Relaxed structures from a DFT study of interstitial Cr in ZnTe (F-43m)

They can include metastable forms and reference structures, such as a clean host or a free molecule. Learned potentials proposed many of the starting structures, and made any amorphous part.

A periodic cell (CrTe27Zn27, charge -3, net moment 5 μB), relaxed in HSE06:
55
Lattice="9.1221 0 -9.1221 0 9.1221 -9.1221 9.1221 9.1221 0" pbc="T T T"
Te 10.712 10.768 -16.848
Te 13.771 13.753 -16.762
Te 16.779 16.846 -16.707
Zn 12.212 9.264 -15.212
Zn 13.372 13.913 -13.967
Te 13.534 16.875 -13.868
Te 13.84 10.714 -13.751
Te 16.844 13.72 -13.784
Te 10.587 13.95 -13.761
Te 10.708 7.629 -13.689
Te 7.574 10.741 -13.67
Zn 10.686 10.826 -13.646
Zn 14.976 15.145 -12.443
Zn 9.186 3.151 -12.191
Zn 15.243 9.204 -12.19
Cr 12.19 12.31 -12.15
Zn 12.22 6.146 -12.147
Zn 9.09 9.142 -12.122
Te 7.518 7.525 -10.789
Te 4.599 10.693 -10.664
Te 16.733 10.766 -10.663
Te 10.671 16.805 -10.652
Te 10.665 4.67 -10.635
Te 13.716 7.706 -10.638
Te 10.64 10.636 -10.585
Te 7.614 13.754 -10.625
Te 13.695 13.821 -10.522
Zn 9.155 0.115 -9.169
Zn 6.162 9.128 -9.22
Zn 6.09 3.185 -9.111
Zn 3.08 6.202 -9.082
Zn 15.245 6.184 -9.103
Zn 9.175 6.335 -9.107
Zn 9.156 12.201 -9.143
Zn 12.068 9.104 -9.028
Te 7.716 10.587 -7.669
Te 13.702 10.715 -7.662
Te 7.655 4.672 -7.638
Te 4.612 7.715 -7.604
Te 10.681 13.741 -7.635
Te 10.839 7.461 -7.457
Zn 9.277 9.073 -6.167
Zn 6.231 12.186 -6.226
Zn 3.079 3.095 -6.103
Zn 9.169 3.19 -6.082
Zn 0.086 6.149 -6.112
Zn 6.147 6.183 -6.103
Zn 6.048 0.118 -6.046
Te 4.596 4.642 -4.591
Te 7.65 7.687 -4.558
Te 10.655 10.71 -4.585
Zn 3.098 0.086 -3.091
Zn 6.075 3.129 -3.033
Zn 9.123 6.143 -3.023
Zn 3.154 3.175 -0.064

A periodic cell (CrTe27Zn27, charge -1, net moment 3 μB), relaxed in HSE06:
55
Lattice="9.1221 0 -9.1221 0 9.1221 -9.1221 9.1221 9.1221 0" pbc="T T T"
Te 10.715 10.762 -16.721
Te 13.83 13.652 -16.735
Te 16.77 16.825 -16.694
Zn 9.154 6.234 -15.125
Zn 6.109 9.168 -15.14
Zn 12.721 14.473 -14.521
Te 13.897 10.723 -13.799
Te 16.791 13.68 -13.738
Te 10.346 13.886 -13.704
Te 10.732 7.763 -13.647
Te 7.688 10.695 -13.645
Zn 10.708 10.835 -13.64
Te 13.747 16.801 -13.628
Zn 14.444 14.31 -12.763
Cr 12.302 12.457 -12.464
Zn 15.264 9.219 -12.168
Zn 9.2 3.134 -12.146
Zn 12.248 6.185 -12.128
Zn 9.128 9.158 -11.871
Te 7.508 7.444 -10.858
Te 10.809 10.809 -10.658
Te 10.686 4.685 -10.631
Te 13.733 7.741 -10.614
Te 4.637 10.699 -10.65
Te 16.765 10.739 -10.629
Te 7.623 13.782 -10.571
Te 10.672 16.84 -10.604
Te 13.602 13.672 -10.423
Zn 6.257 9.092 -9.294
Zn 9.195 6.431 -9.152
Zn 9.156 0.119 -9.092
Zn 6.106 3.08 -9.069
Zn 3.017 6.194 -9.053
Zn 15.213 6.208 -9.081
Zn 9.253 12.277 -9.134
Zn 12.118 9.176 -9.034
Te 7.815 10.563 -7.753
Te 7.609 4.734 -7.722
Te 4.669 7.673 -7.682
Te 10.89 7.484 -7.492
Te 13.728 10.686 -7.55
Te 10.67 13.791 -7.507
Zn 6.374 12.102 -6.276
Zn 9.009 3.212 -6.205
Zn 9.339 9.089 -6.174
Zn 6.142 6.173 -6.089
Zn 3.239 9.189 -6.147
Zn 3.103 3.114 -6.04
Te 7.647 7.738 -4.599
Te 10.684 10.698 -4.554
Te 4.631 4.654 -4.546
Zn 3.103 0.073 -3.048
Zn 6.154 3.14 -3.017
Zn 9.026 6.295 -2.935
Zn 3.123 3.156 -0.056

A periodic cell (CrTe27Zn27, charge +3, net moment 3 μB), relaxed in HSE06:
55
Lattice="9.1221 0 -9.1221 0 9.1221 -9.1221 9.1221 9.1221 0" pbc="T T T"
Te 10.631 10.635 -16.742
Te 13.675 13.67 -16.74
Te 16.73 16.702 -16.734
Zn 12.143 9.173 -15.22
Zn 15.231 18.223 -15.229
Te 10.667 7.602 -13.692
Te 7.579 10.624 -13.688
Te 13.683 10.766 -13.684
Te 10.657 13.67 -13.692
Cr 13.679 13.669 -13.689
Te 16.709 13.672 -13.676
Te 13.683 16.587 -13.687
Zn 9.126 9.131 -12.216
Zn 15.228 9.168 -12.143
Zn 12.137 18.222 -12.137
Zn 6.209 6.153 -12.018
Zn 12.03 12.118 -12.006
Te 10.656 4.553 -10.665
Te 13.691 7.605 -10.672
Te 4.558 10.622 -10.67
Te 7.597 13.671 -10.654
Te 7.665 7.65 -10.579
Te 10.588 10.575 -10.588
Te 16.735 10.636 -10.628
Te 13.692 13.671 -10.625
Te 10.634 16.704 -10.632
Zn 6.109 3.011 -9.089
Zn 9.123 6.027 -9.123
Zn 3.016 6.121 -9.086
Zn 6.026 9.129 -9.119
Zn 12.217 9.129 -9.125
Zn 9.123 12.211 -9.121
Zn 9.121 18.235 -9.122
Te 10.579 7.648 -7.667
Te 7.655 10.573 -7.659
Te 7.588 4.553 -7.581
Te 4.551 7.605 -7.572
Te 13.684 10.621 -7.576
Te 10.648 13.672 -7.591
Zn 12.036 6.157 -6.226
Zn 6.221 12.117 -6.234
Zn 9.106 3.014 -6.106
Zn 3.048 3.054 -6.072
Zn 0.025 6.12 -6.104
Zn 6.066 6.09 -6.065
Zn 9.121 9.129 -6.03
Te 4.56 4.546 -4.562
Te 7.578 7.601 -4.555
Te 10.665 10.623 -4.557
Zn 3.057 6.09 -3.057
Zn 0.021 3.012 -3.016
Zn 6.075 3.056 -3.05
Zn 9.099 6.121 -3.017
Zn 3.015 3.014 -0.03
Zn 6.108 6.122 -0.035

A periodic cell (CrTe27Zn27, charge +4, net moment 4 μB), relaxed in HSE06:
55
Lattice="9.1221 0 -9.1221 0 9.1221 -9.1221 9.1221 9.1221 0" pbc="T T T"
Te 10.641 10.645 -16.753
Te 13.69 13.684 -16.764
Te 16.742 16.719 -16.746
Zn 12.154 9.189 -15.232
Te 10.675 7.611 -13.702
Te 7.594 10.632 -13.697
Te 13.695 10.769 -13.694
Te 10.658 13.684 -13.698
Cr 13.691 13.685 -13.699
Te 16.731 13.685 -13.689
Te 13.692 16.608 -13.696
Zn 9.135 9.149 -12.222
Zn 15.238 9.184 -12.153
Zn 6.215 6.168 -12.031
Zn 12.041 12.137 -12.016
Te 10.663 4.564 -10.672
Te 13.7 7.613 -10.68
Te 4.571 10.629 -10.677
Te 7.608 13.675 -10.665
Te 7.672 7.654 -10.594
Te 10.601 10.585 -10.602
Te 16.746 10.648 -10.638
Te 13.7 13.684 -10.624
Te 10.646 16.718 -10.643
Zn 6.122 3.032 -9.098
Zn 3.02 6.141 -9.093
Zn 9.134 6.055 -9.134
Zn 6.043 9.148 -9.13
Zn 12.223 9.148 -9.136
Zn 9.134 12.222 -9.133
Te 10.595 7.652 -7.675
Te 7.665 10.584 -7.667
Te 7.604 4.564 -7.595
Te 4.564 7.613 -7.587
Te 13.693 10.629 -7.59
Te 10.656 13.676 -7.602
Zn 12.051 6.17 -6.235
Zn 6.233 12.138 -6.245
Zn 6.121 0.002 -6.119
Zn 9.118 3.033 -6.117
Zn 3.056 3.072 -6.085
Zn 0.039 6.142 -6.122
Zn 6.08 6.111 -6.079
Zn 9.133 9.147 -6.046
Te 4.571 4.554 -4.573
Te 7.591 7.61 -4.566
Te 10.67 10.631 -4.57
Zn 6.087 3.072 -3.059
Zn 3.065 6.113 -3.066
Zn 3.022 0.002 -3.024
Zn 0.031 3.033 -3.026
Zn 9.105 6.141 -3.021
Zn 6.127 6.143 -0.052
Zn 0.01 0.013 -0.012
Zn 3.025 3.033 -0.042

A periodic cell (CrTe27Zn27, charge +3, net moment 3 μB), relaxed in DD-RSH-CAM:
55
Lattice="9.1221 0 -9.1221 0 9.1221 -9.1221 9.1221 9.1221 0" pbc="T T T"
Te 13.676 13.674 -16.754
Te 10.629 10.64 -16.743
Te 16.731 16.701 -16.736
Zn 12.148 9.181 -15.215
Zn 15.225 18.209 -15.221
Te 10.668 7.607 -13.693
Te 7.577 10.618 -13.688
Te 13.684 10.77 -13.683
Te 10.654 13.674 -13.689
Cr 13.682 13.676 -13.687
Te 16.714 13.675 -13.678
Te 13.682 16.586 -13.685
Zn 9.126 9.13 -12.22
Zn 15.222 9.177 -12.15
Zn 12.143 18.209 -12.145
Zn 6.226 6.165 -11.997
Zn 12.016 12.11 -11.987
Te 10.654 4.555 -10.667
Te 13.69 7.61 -10.676
Te 4.56 10.614 -10.675
Te 7.597 13.666 -10.658
Te 7.675 7.66 -10.568
Te 10.583 10.568 -10.583
Te 16.737 10.641 -10.625
Te 13.691 13.676 -10.613
Te 10.635 16.701 -10.631
Zn 6.104 3.009 -9.082
Zn 9.123 6.022 -9.122
Zn 3.017 6.119 -9.081
Zn 6.022 9.13 -9.118
Zn 12.221 9.129 -9.126
Zn 9.123 12.214 -9.122
Zn 9.122 18.237 -9.123
Te 10.57 7.657 -7.677
Te 7.66 10.567 -7.664
Te 7.59 4.555 -7.579
Te 4.553 7.61 -7.569
Te 13.684 10.614 -7.57
Te 10.647 13.666 -7.587
Zn 6.234 12.109 -6.253
Zn 12.021 6.166 -6.247
Zn 9.104 3.013 -6.099
Zn 3.047 3.05 -6.073
Zn 0.025 6.118 -6.1
Zn 6.068 6.096 -6.066
Zn 9.12 9.129 -6.026
Te 4.561 4.546 -4.562
Te 7.576 7.606 -4.554
Te 10.667 10.617 -4.558
Zn 3.055 6.096 -3.056
Zn 0.022 3.011 -3.023
Zn 6.077 3.052 -3.049
Zn 9.099 6.117 -3.022
Zn 3.019 3.011 -0.039
Zn 6.106 6.119 -0.041

A periodic cell (CrTe27Zn27, charge +2, net moment 4 μB), relaxed in DD-RSH-CAM:
55
Lattice="9.1221 0 -9.1221 0 9.1221 -9.1221 9.1221 9.1221 0" pbc="T T T"
Te 10.653 10.607 -16.723
Te 16.709 16.748 -16.723
Te 13.688 13.678 -16.642
Zn 9.172 12.156 -15.23
Zn 18.21 15.221 -15.243
Te 10.617 7.547 -13.681
Te 13.681 10.55 -13.686
Te 7.63 10.688 -13.678
Te 10.764 13.679 -13.673
Cr 13.684 13.675 -13.684
Te 16.602 13.677 -13.696
Te 13.685 16.812 -13.681
Zn 9.123 9.122 -12.223
Zn 6.157 6.294 -12.064
Zn 12.089 11.961 -12.059
Zn 18.197 12.154 -12.135
Zn 9.157 15.222 -12.124
Te 13.678 13.678 -10.726
Te 10.631 4.542 -10.649
Te 13.673 7.552 -10.633
Te 7.67 7.668 -10.571
Te 10.587 10.566 -10.586
Te 16.71 10.607 -10.647
Te 4.57 10.685 -10.629
Te 7.611 13.686 -10.647
Te 10.657 16.749 -10.644
Zn 6.116 3.033 -9.14
Zn 12.13 3.034 -9.102
Zn 9.123 6.024 -9.121
Zn 6.016 9.123 -9.122
Zn 12.227 9.122 -9.121
Zn 9.123 12.203 -9.123
Zn 6.118 15.22 -9.113
Zn 12.126 15.22 -9.131
Te 10.577 7.663 -7.672
Te 7.656 10.566 -7.661
Te 7.613 4.543 -7.596
Te 4.571 7.551 -7.613
Te 13.674 10.684 -7.617
Te 10.632 13.685 -7.599
Zn 12.092 6.296 -6.176
Zn 6.158 11.96 -6.183
Zn 6.123 0.093 -6.115
Zn 3.039 3.067 -6.077
Zn 6.087 6.057 -6.077
Zn 3.002 9.039 -6.115
Zn 9.124 9.121 -6.024
Te 4.561 4.557 -4.562
Te 7.626 7.549 -4.566
Te 10.615 10.687 -4.568
Zn 3.001 0.093 -3.006
Zn 6.085 3.067 -3.045
Zn 3.037 6.056 -3.045
Zn 6.118 9.04 -3.01
Zn -0.001 0.001 -0.001

A periodic cell (CrTe27Zn27, charge +1, net moment 5 μB), relaxed in DD-RSH-CAM:
55
Lattice="9.1221 0 -9.1221 0 9.1221 -9.1221 9.1221 9.1221 0" pbc="T T T"
Te 10.641 10.629 -16.726
Te 13.675 13.677 -16.726
Te 16.723 16.719 -16.724
Te 10.645 7.586 -13.686
Te 7.597 10.644 -13.684
Te 13.682 10.634 -13.686
Te 10.643 13.678 -13.693
Cr 13.69 13.705 -13.688
Te 16.724 13.679 -13.675
Te 13.684 16.727 -13.682
Zn 9.129 9.127 -12.201
Zn 6.173 6.182 -12.07
Zn 12.084 12.085 -12.082
Te 10.645 4.551 -10.648
Te 13.684 7.587 -10.649
Te 7.657 7.653 -10.587
Te 4.56 10.644 -10.649
Te 10.602 10.596 -10.602
Te 16.724 10.629 -10.64
Te 7.598 13.68 -10.648
Te 13.692 13.68 -10.643
Te 10.643 16.718 -10.642
Zn 6.099 3.023 -9.114
Zn 9.124 6.041 -9.12
Zn 3.026 6.093 -9.116
Zn 0.002 9.117 -9.121
Zn 6.04 9.125 -9.117
Zn 12.203 9.126 -9.127
Zn 9.123 12.197 -9.123
Te 10.591 7.651 -7.656
Te 7.597 4.551 -7.597
Te 4.558 7.586 -7.598
Te 7.644 10.594 -7.647
Te 13.682 10.645 -7.596
Te 10.645 13.68 -7.598
Zn 12.076 6.181 -6.169
Zn 6.165 12.082 -6.165
Zn 6.099 0.014 -6.098
Zn 9.117 3.022 -6.099
Zn 3.044 3.05 -6.077
Zn 0.004 6.094 -6.096
Zn 6.079 6.076 -6.076
Zn 3.027 9.109 -6.094
Zn 9.118 9.125 -6.044
Te 4.56 4.556 -4.562
Te 7.597 7.588 -4.56
Te 10.646 10.644 -4.562
Zn 3.023 0.013 -3.024
Zn 0.006 3.021 -3.022
Zn 6.078 3.05 -3.044
Zn 3.044 6.076 -3.045
Zn 9.119 6.095 -3.027
Zn 6.095 9.112 -3.027
Zn 3.023 3.022 -0.007
Zn 6.096 6.095 -0.005

A periodic cell (CrTe27Zn27, net moment 4 μB), relaxed in DD-RSH-CAM:
55
Lattice="9.1221 0 -9.1221 0 9.1221 -9.1221 9.1221 9.1221 0" pbc="T T T"
Zn 12.257 12.261 -18.233
Zn 15.274 15.272 -18.235
Te 10.729 10.713 -16.707
Te 13.768 13.752 -16.7
Te 16.794 16.801 -16.719
Zn 9.185 6.166 -15.199
Te 13.86 10.63 -13.76
Te 10.713 7.673 -13.661
Zn 10.665 10.641 -13.695
Te 7.677 10.711 -13.656
Te 16.799 13.753 -13.683
Te 10.666 13.858 -13.725
Te 13.753 16.808 -13.684
Zn 9.186 3.108 -12.161
Cr 12.131 12.094 -12.243
Zn 15.188 15.2 -12.185
Zn 12.252 6.15 -12.13
Zn 6.149 12.261 -12.127
Zn 9.08 9.094 -12.001
Te 13.668 13.675 -10.715
Te 10.71 4.618 -10.639
Te 7.55 7.553 -10.604
Te 13.761 7.677 -10.626
Te 4.62 10.715 -10.641
Te 16.789 10.703 -10.638
Te 7.685 13.754 -10.62
Te 10.703 16.804 -10.635
Te 10.615 10.622 -10.514
Zn 15.192 12.219 -9.192
Zn 12.198 15.198 -9.194
Zn 9.19 0.083 -9.111
Zn 9.18 6.133 -9.114
Zn 6.127 9.19 -9.119
Zn 12.223 9.159 -9.08
Zn 9.16 12.226 -9.065
Te 7.576 4.619 -7.68
Te 4.641 7.555 -7.698
Te 10.689 7.644 -7.596
Te 7.66 10.676 -7.596
Te 13.745 10.701 -7.595
Te 10.699 13.751 -7.584
Zn 3.246 9.101 -6.165
Zn 6.157 0.082 -6.08
Zn 3.1 3.105 -6.076
Zn 9.136 3.252 -6.133
Zn 6.141 6.134 -6.08
Zn 12.242 6.183 -6.089
Zn 9.187 9.176 -6.072
Zn 6.192 12.228 -6.093
Te 7.66 7.643 -4.571
Te 10.7 10.703 -4.562
Te 4.619 4.617 -4.55
Zn 3.103 0.078 -3.04
Zn 9.176 6.182 -3.029
Zn 6.18 9.166 -3.041

A periodic cell (CrTe27Zn27, charge -1, net moment 3 μB), relaxed in DD-RSH-CAM:
55
Lattice="9.1221 0 -9.1221 0 9.1221 -9.1221 9.1221 9.1221 0" pbc="T T T"
Te 10.714 10.762 -16.716
Te 13.84 13.654 -16.739
Te 16.777 16.826 -16.699
Zn 9.163 6.242 -15.119
Zn 6.122 9.179 -15.144
Zn 12.709 14.501 -14.532
Te 13.871 10.742 -13.809
Te 16.806 13.673 -13.753
Te 10.326 13.868 -13.728
Te 10.744 7.77 -13.646
Te 7.694 10.699 -13.641
Zn 10.698 10.842 -13.626
Te 13.74 16.825 -13.636
Zn 14.488 14.372 -12.743
Cr 12.307 12.497 -12.374
Zn 15.249 9.237 -12.179
Zn 9.203 3.134 -12.145
Zn 12.247 6.176 -12.133
Zn 9.097 9.114 -11.87
Te 7.473 7.398 -10.875
Te 10.788 10.774 -10.651
Te 10.688 4.681 -10.628
Te 13.735 7.742 -10.63
Te 4.637 10.704 -10.646
Te 16.768 10.741 -10.636
Te 7.621 13.782 -10.573
Te 10.674 16.835 -10.613
Te 13.636 13.718 -10.391
Zn 6.253 9.075 -9.31
Zn 9.197 6.432 -9.157
Zn 9.161 0.12 -9.097
Zn 6.114 3.067 -9.068
Zn 15.211 6.215 -9.085
Zn 9.25 12.277 -9.133
Zn 3.01 6.209 -9.038
Zn 12.123 9.155 -9.021
Te 7.834 10.525 -7.77
Te 7.6 4.745 -7.736
Te 4.679 7.678 -7.672
Te 10.912 7.448 -7.471
Te 13.729 10.689 -7.546
Te 10.666 13.794 -7.502
Zn 6.378 12.085 -6.285
Zn 8.981 3.204 -6.239
Zn 9.351 9.067 -6.168
Zn 3.239 9.181 -6.158
Zn 6.143 6.171 -6.084
Zn 3.104 3.117 -6.04
Te 7.634 7.747 -4.598
Te 10.682 10.703 -4.559
Te 4.636 4.653 -4.548
Zn 3.096 0.086 -3.043
Zn 6.153 3.137 -3.021
Zn 9.027 6.288 -2.943
Zn 3.121 3.154 -0.051

A periodic cell (CrTe27Zn27, charge -2, net moment 4 μB), relaxed in DD-RSH-CAM:
55
Lattice="9.1221 0 -9.1221 0 9.1221 -9.1221 9.1221 9.1221 0" pbc="T T T"
Te 10.714 10.742 -16.837
Te 13.833 13.649 -16.759
Te 16.776 16.835 -16.704
Zn 12.229 9.249 -15.208
Zn 9.157 6.206 -15.144
Zn 12.741 14.481 -14.519
Te 13.885 10.765 -13.819
Te 16.802 13.674 -13.758
Te 10.344 13.904 -13.704
Te 13.738 16.838 -13.658
Te 10.717 7.675 -13.644
Te 7.631 10.687 -13.618
Zn 10.736 10.832 -13.618
Zn 14.486 14.382 -12.74
Cr 12.39 12.592 -12.362
Zn 15.215 9.245 -12.194
Zn 9.189 3.132 -12.147
Zn 12.227 6.135 -12.146
Zn 9.127 9.131 -11.941
Te 7.503 7.428 -10.848
Te 10.804 10.803 -10.666
Te 10.668 4.678 -10.623
Te 13.709 7.728 -10.647
Te 4.632 10.684 -10.647
Te 16.735 10.745 -10.647
Te 7.598 13.774 -10.585
Te 10.68 16.807 -10.624
Te 13.71 13.79 -10.329
Zn 6.237 9.057 -9.279
Zn 9.15 0.106 -9.154
Zn 9.248 12.267 -9.159
Zn 15.208 6.223 -9.09
Zn 9.18 6.413 -9.123
Zn 6.163 3.113 -9.024
Zn 3.046 6.249 -8.997
Zn 12.093 9.165 -9.044
Te 7.837 10.532 -7.773
Te 7.685 4.701 -7.633
Te 4.658 7.736 -7.589
Te 13.727 10.692 -7.584
Te 10.915 7.456 -7.469
Te 10.665 13.786 -7.534
Zn 6.383 12.086 -6.291
Zn 9.34 9.062 -6.166
Zn 3.098 3.107 -6.065
Zn 9.094 3.08 -6.149
Zn 6.152 6.166 -6.093
Zn 6.102 0.082 -6.031
Te 4.627 4.642 -4.566
Te 7.622 7.753 -4.586
Te 10.677 10.704 -4.561
Zn 3.092 0.074 -3.054
Zn 6.114 3.119 -3.029
Zn 9.015 6.282 -2.952
Zn 3.119 3.145 -0.088

A periodic cell (CrTe27Zn27, charge -3, net moment 5 μB), relaxed in DD-RSH-CAM:
55
Lattice="9.1221 0 -9.1221 0 9.1221 -9.1221 9.1221 9.1221 0" pbc="T T T"
Te 10.712 10.771 -16.852
Te 13.771 13.765 -16.774
Te 16.78 16.854 -16.712
Zn 12.208 9.275 -15.207
Zn 13.346 13.913 -13.996
Te 13.52 16.865 -13.892
Te 16.846 13.725 -13.796
Te 10.592 13.939 -13.765
Te 10.705 7.631 -13.696
Te 7.578 10.737 -13.678
Te 13.822 10.753 -13.748
Zn 10.699 10.841 -13.606
Zn 14.972 15.136 -12.464
Zn 9.182 3.156 -12.195
Zn 12.219 6.144 -12.151
Zn 15.231 9.221 -12.21
Zn 9.065 9.112 -12.13
Cr 12.186 12.338 -12.043
Te 7.501 7.5 -10.797
Te 4.602 10.691 -10.666
Te 16.729 10.772 -10.67
Te 10.671 16.81 -10.654
Te 10.66 4.676 -10.636
Te 13.716 7.713 -10.647
Te 10.616 10.598 -10.575
Te 7.618 13.749 -10.631
Te 13.723 13.872 -10.486
Zn 9.149 0.12 -9.176
Zn 6.166 9.127 -9.225
Zn 6.1 3.183 -9.107
Zn 3.072 6.23 -9.056
Zn 15.253 6.198 -9.117
Zn 9.185 6.347 -9.104
Zn 9.148 12.194 -9.143
Zn 12.064 9.08 -9.015
Te 7.721 10.57 -7.662
Te 13.702 10.709 -7.674
Te 7.664 4.678 -7.636
Te 4.62 7.734 -7.584
Te 10.683 13.732 -7.641
Te 10.867 7.419 -7.435
Zn 9.294 9.05 -6.169
Zn 6.233 12.188 -6.239
Zn 3.08 3.083 -6.106
Zn 9.171 3.179 -6.1
Zn 0.09 6.148 -6.123
Zn 6.152 6.182 -6.097
Zn 6.045 0.117 -6.05
Te 4.595 4.639 -4.597
Te 7.654 7.691 -4.553
Te 10.653 10.705 -4.582
Zn 3.104 0.078 -3.095
Zn 6.079 3.127 -3.04
Zn 9.132 6.138 -3.026
Zn 3.152 3.181 -0.069

A periodic cell (CrTe27Zn27, charge -4, net moment 4 μB), relaxed in DD-RSH-CAM:
55
Lattice="9.1221 0 -9.1221 0 9.1221 -9.1221 9.1221 9.1221 0" pbc="T T T"
Te 13.783 13.626 -16.812
Te 10.643 10.741 -16.658
Te 16.705 16.852 -16.696
Zn 9.216 12.316 -15.123
Zn 12.788 14.735 -14.698
Te 10.242 14.378 -13.986
Te 16.832 13.639 -13.893
Te 13.706 10.652 -13.751
Te 10.643 7.712 -13.682
Te 7.689 10.785 -13.604
Te 13.773 17.019 -13.645
Zn 12.643 12.862 -12.904
Zn 14.659 14.504 -12.777
Zn 9.131 3.115 -12.194
Zn 12.153 6.142 -12.166
Zn 9.058 9.121 -12.044
Cr 12.083 15.229 -11.989
Zn 9.637 14.635 -11.266
Te 7.511 7.453 -10.819
Te 16.624 10.792 -10.681
Te 10.611 4.629 -10.627
Te 13.623 7.73 -10.635
Te 4.579 10.613 -10.603
Te 10.616 10.619 -10.555
Zn 11.476 13.139 -10.595
Te 7.431 13.598 -10.409
Te 10.743 16.949 -10.263
Te 14.009 14.293 -10.202
Zn 6.026 8.864 -9.154
Zn 9.018 0.235 -9.121
Zn 6.053 3.178 -9.088
Zn 15.141 6.247 -9.107
Zn 9.099 6.308 -9.068
Zn 12.046 9.144 -8.994
Zn 9.046 12.039 -8.911
Te 4.404 7.451 -7.655
Te 10.672 13.748 -7.72
Te 7.612 10.311 -7.583
Te 13.642 10.757 -7.601
Te 7.618 4.639 -7.547
Te 10.834 7.473 -7.473
Zn 0.121 6.157 -6.173
Zn 3.134 9.114 -6.17
Zn 6.193 12.004 -6.226
Zn 6.135 0.255 -6.064
Zn 2.925 3.164 -6.074
Zn 6.137 6.345 -6.038
Zn 9.155 8.852 -5.973
Te 4.559 4.629 -4.576
Te 10.586 10.642 -4.587
Te 7.689 7.494 -4.255
Zn 6.09 9.153 -3.107
Zn 2.901 0.081 -2.952
Zn 6.011 3.099 -3.009
Zn 3.027 3.064 -0.042

A periodic cell (CrTe27Zn27, charge +4, net moment 4 μB), relaxed in DD-RSH-CAM:
55
Lattice="9.1221 0 -9.1221 0 9.1221 -9.1221 9.1221 9.1221 0" pbc="T T T"
Te 13.69 13.687 -16.76
Te 10.644 10.647 -16.75
Te 16.739 16.717 -16.743
Zn 12.163 9.195 -15.224
Zn 15.234 18.239 -15.232
Te 10.679 7.611 -13.707
Te 7.591 10.633 -13.703
Te 13.696 10.779 -13.694
Te 10.664 13.687 -13.698
Cr 13.692 13.688 -13.699
Te 16.725 13.688 -13.689
Te 13.692 16.603 -13.695
Zn 9.134 9.147 -12.23
Zn 15.23 9.19 -12.162
Zn 12.153 18.239 -12.155
Zn 6.23 6.184 -12.016
Zn 12.026 12.122 -12.002
Te 10.666 4.561 -10.675
Te 13.705 7.612 -10.684
Te 4.566 10.629 -10.681
Te 7.607 13.678 -10.667
Te 7.689 7.672 -10.576
Te 10.585 10.566 -10.586
Te 16.743 10.65 -10.642
Te 13.7 13.687 -10.629
Te 10.649 16.716 -10.646
Zn 6.116 3.034 -9.1
Zn 9.134 6.048 -9.134
Zn 3.025 6.135 -9.096
Zn 6.035 9.147 -9.131
Zn 12.231 9.147 -9.135
Zn 9.134 12.228 -9.133
Te 10.578 7.67 -7.692
Te 7.681 10.566 -7.683
Te 7.602 4.56 -7.592
Te 4.56 7.612 -7.583
Te 13.698 10.63 -7.585
Te 10.657 13.679 -7.6
Zn 6.248 12.123 -6.261
Zn 12.037 6.185 -6.25
Zn 9.12 3.036 -6.11
Zn 3.055 3.071 -6.085
Zn 0.035 6.136 -6.116
Zn 6.08 6.112 -6.079
Zn 9.134 9.146 -6.038
Te 4.571 4.553 -4.573
Te 7.587 7.609 -4.561
Te 10.674 10.632 -4.565
Zn 6.088 3.072 -3.058
Zn 3.065 6.114 -3.066
Zn 0.028 3.037 -3.033
Zn 9.109 6.135 -3.028
Zn 0.01 0.013 -0.013
Zn 3.03 3.036 -0.041
Zn 6.122 6.137 -0.049

A periodic cell (CrTe27Zn27, charge -3, net moment 3 μB), relaxed in DD-RSH-CAM:
55
Lattice="9.1221 0 -9.1221 0 9.1221 -9.1221 9.1221 9.1221 0" pbc="T T T"
Te 13.933 13.588 -16.913
Te 10.754 10.871 -16.759
Te 16.813 16.904 -16.627
Zn 12.252 9.264 -15.203
Zn 9.161 6.19 -15.107
Zn 6.059 9.175 -15.014
Zn 12.772 13.458 -14.629
Te 13.466 16.705 -13.955
Te 13.927 10.712 -13.759
Te 16.744 13.695 -13.761
Zn 10.794 10.95 -13.688
Te 10.724 7.701 -13.646
Te 7.616 10.745 -13.606
Te 10.395 14.017 -13.579
Zn 14.322 14.456 -12.882
Cr 12.395 12.521 -12.288
Zn 12.259 18.216 -12.253
Zn 9.158 3.159 -12.173
Zn 12.227 6.173 -12.134
Zn 15.275 9.222 -12.134
Zn 9.147 9.195 -11.985
Te 7.479 7.475 -10.94
Te 4.619 10.635 -10.72
Te 10.655 4.696 -10.649
Te 13.711 7.75 -10.612
Te 10.803 10.808 -10.634
Te 16.759 10.778 -10.6
Te 10.677 16.869 -10.571
Te 7.579 13.803 -10.545
Te 13.745 13.868 -10.37
Zn 6.233 9.061 -9.309
Zn 9.135 6.462 -9.188
Zn 9.206 0.193 -9.056
Zn 15.276 6.322 -9.054
Zn 9.235 12.276 -9.142
Zn 6.134 3.152 -9.024
Zn 3.034 6.241 -9.003
Zn 12.085 9.184 -8.996
Te 7.858 10.49 -7.777
Te 7.675 4.747 -7.641
Te 4.652 7.75 -7.602
Te 13.754 10.702 -7.554
Te 10.886 7.414 -7.515
Te 10.666 13.786 -7.519
Zn 6.405 12.046 -6.293
Zn 9.381 9.037 -6.163
Zn 3.101 3.104 -6.051
Zn 6.154 6.205 -6.084
Zn 9.095 3.256 -6.036
Te 4.622 4.672 -4.559
Te 7.645 7.762 -4.571
Te 10.676 10.706 -4.544
Zn 6.101 3.152 -3.004
Zn 8.989 6.317 -2.868
Zn 3.123 3.118 -0.176
